Relaxed structures: NbW2Mo

Biaxial strain was applied to NbW2Mo in the (001) plane. Positive strain is tensile. Indices refer to the conventional cell of the ordered crystal (P2/m). The atoms and the rest of the lattice relaxed, so that the only stress is the imposed one.

NbW2Mo (P2/m), relaxed in r2SCAN (VASP):
{"group": "P2/m", "cell": {"a": 2.764, "b": 4.535, "c": 5.287, "beta": 100.24}, "sites": [["Mo", "1a", 0, 0, 0], ["Nb", "1g", 0.5, 0, 0.5], ["W", "2n", 0.246, 0.5, 0.7515]]}

NbW2Mo (P2/m), relaxed in AM05 (VASP):
{"group": "P2/m", "cell": {"a": 2.737, "b": 4.492, "c": 5.242, "beta": 100.2}, "sites": [["Mo", "1a", 0, 0, 0], ["Nb", "1g", 0.5, 0, 0.5], ["W", "2n", 0.2471, 0.5, 0.7522]]}

NbW2Mo (P2/m), relaxed in PBE (SIESTA):
{"group": "P2/m", "cell": {"a": 2.776, "b": 4.548, "c": 5.311, "beta": 100.21}, "sites": [["Mo", "1a", 0, 0, 0], ["Nb", "1g", 0.5, 0, 0.5], ["W", "2n", 0.2465, 0.5, 0.7515]]}

NbW2Mo (P2/m), -1% biaxial strain in the (001) plane, relaxed in r2SCAN (VASP):
{"group": "P2/m", "cell": {"a": 2.736, "b": 4.49, "c": 5.332, "beta": 99.86}, "sites": [["Mo", "1a", 0, 0, 0], ["Nb", "1g", 0.5, 0, 0.5], ["W", "2n", 0.246, 0.5, 0.7517]]}

NbW2Mo (P2/m), -1% biaxial strain in the (001) plane, relaxed in PBEsol (GPAW):
{"group": "P2/m", "cell": {"a": 2.717, "b": 4.454, "c": 5.294, "beta": 99.85}, "sites": [["Mo", "1a", 0, 0, 0], ["Nb", "1g", 0.5, 0, 0.5], ["W", "2n", 0.247, 0.5, 0.7516]]}

NbW2Mo (P2/m), -1% biaxial strain in the (001) plane, relaxed in AM05 (VASP):
{"group": "P2/m", "cell": {"a": 2.71, "b": 4.447, "c": 5.285, "beta": 99.84}, "sites": [["Mo", "1a", 0, 0, 0], ["Nb", "1g", 0.5, 0, 0.5], ["W", "2n", 0.247, 0.5, 0.7524]]}

NbW2Mo (P2/m), -1% biaxial strain in the (001) plane, relaxed in PBE (SIESTA):
{"group": "P2/m", "cell": {"a": 2.748, "b": 4.503, "c": 5.356, "beta": 99.85}, "sites": [["Mo", "1a", 0, 0, 0], ["Nb", "1g", 0.5, 0, 0.5], ["W", "2n", 0.2463, 0.5, 0.7517]]}

NbW2Mo (P2/m), +1% biaxial strain in the (001) plane, relaxed in r2SCAN (VASP):
{"group": "P2/m", "cell": {"a": 2.791, "b": 4.581, "c": 5.245, "beta": 100.58}, "sites": [["Mo", "1a", 0, 0, 0], ["Nb", "1g", 0.5, 0, 0.5], ["W", "2n", 0.246, 0.5, 0.7512]]}

NbW2Mo (P2/m), +1% biaxial strain in the (001) plane, relaxed in PBEsol (GPAW):
{"group": "P2/m", "cell": {"a": 2.772, "b": 4.544, "c": 5.21, "beta": 100.51}, "sites": [["Mo", "1a", 0, 0, 0], ["Nb", "1g", 0.5, 0, 0.5], ["W", "2n", 0.247, 0.5, 0.7513]]}

NbW2Mo (P2/m), +1% biaxial strain in the (001) plane, relaxed in AM05 (VASP):
{"group": "P2/m", "cell": {"a": 2.765, "b": 4.537, "c": 5.2, "beta": 100.54}, "sites": [["Mo", "1a", 0, 0, 0], ["Nb", "1g", 0.5, 0, 0.5], ["W", "2n", 0.2471, 0.5, 0.7519]]}

NbW2Mo (P2/m), +1% biaxial strain in the (001) plane, relaxed in PBE (SIESTA):
{"group": "P2/m", "cell": {"a": 2.804, "b": 4.594, "c": 5.269, "beta": 100.55}, "sites": [["Mo", "1a", 0, 0, 0], ["Nb", "1g", 0.5, 0, 0.5], ["W", "2n", 0.2465, 0.5, 0.7513]]}

NbW2Mo (P2/m), +2% biaxial strain in the (001) plane, relaxed in r2SCAN (VASP):
{"group": "P2/m", "cell": {"a": 2.819, "b": 4.626, "c": 5.208, "beta": 100.89}, "sites": [["Mo", "1a", 0, 0, 0], ["Nb", "1g", 0.5, 0, 0.5], ["W", "2n", 0.2459, 0.5, 0.751]]}

NbW2Mo (P2/m), +2% biaxial strain in the (001) plane, relaxed in PBEsol (GPAW):
{"group": "P2/m", "cell": {"a": 2.799, "b": 4.589, "c": 5.173, "beta": 100.79}, "sites": [["Mo", "1a", 0, 0, 0], ["Nb", "1g", 0.5, 0, 0.5], ["W", "2n", 0.2469, 0.5, 0.751]]}

NbW2Mo (P2/m), +2% biaxial strain in the (001) plane, relaxed in AM05 (VASP):
{"group": "P2/m", "cell": {"a": 2.792, "b": 4.582, "c": 5.162, "beta": 100.83}, "sites": [["Mo", "1a", 0, 0, 0], ["Nb", "1g", 0.5, 0, 0.5], ["W", "2n", 0.247, 0.5, 0.7516]]}

NbW2Mo (P2/m), +2% biaxial strain in the (001) plane, relaxed in PBE (SIESTA):
{"group": "P2/m", "cell": {"a": 2.832, "b": 4.639, "c": 5.23, "beta": 100.83}, "sites": [["Mo", "1a", 0, 0, 0], ["Nb", "1g", 0.5, 0, 0.5], ["W", "2n", 0.2463, 0.5, 0.751]]}

NbW2Mo (P2/m), +2% biaxial strain in the (001) plane, other dimensions held, relaxed in r2SCAN (VASP):
{"group": "P2/m", "cell": {"a": 2.819, "b": 4.626, "c": 5.29, "beta": 100.43}, "sites": [["Mo", "1a", 0, 0, 0], ["Nb", "1g", 0.5, 0, 0.5], ["W", "2n", 0.2455, 0.5, 0.7512]]}

NbW2Mo (P2/m), +2% biaxial strain in the (001) plane, other dimensions held, relaxed in PBEsol (GPAW):
{"group": "P2/m", "cell": {"a": 2.799, "b": 4.589, "c": 5.254, "beta": 100.39}, "sites": [["Mo", "1a", 0, 0, 0], ["Nb", "1g", 0.5, 0, 0.5], ["W", "2n", 0.2465, 0.5, 0.7513]]}

NbW2Mo (P2/m), +2% biaxial strain in the (001) plane, other dimensions held, relaxed in AM05 (VASP):
{"group": "P2/m", "cell": {"a": 2.792, "b": 4.582, "c": 5.245, "beta": 100.4}, "sites": [["Mo", "1a", 0, 0, 0], ["Nb", "1g", 0.5, 0, 0.5], ["W", "2n", 0.2467, 0.5, 0.752]]}

NbW2Mo (P2/m), +2% biaxial strain in the (001) plane, other dimensions held, relaxed in PBE (SIESTA):
{"group": "P2/m", "cell": {"a": 2.832, "b": 4.639, "c": 5.314, "beta": 100.41}, "sites": [["Mo", "1a", 0, 0, 0], ["Nb", "1g", 0.5, 0, 0.5], ["W", "2n", 0.246, 0.5, 0.7514]]}
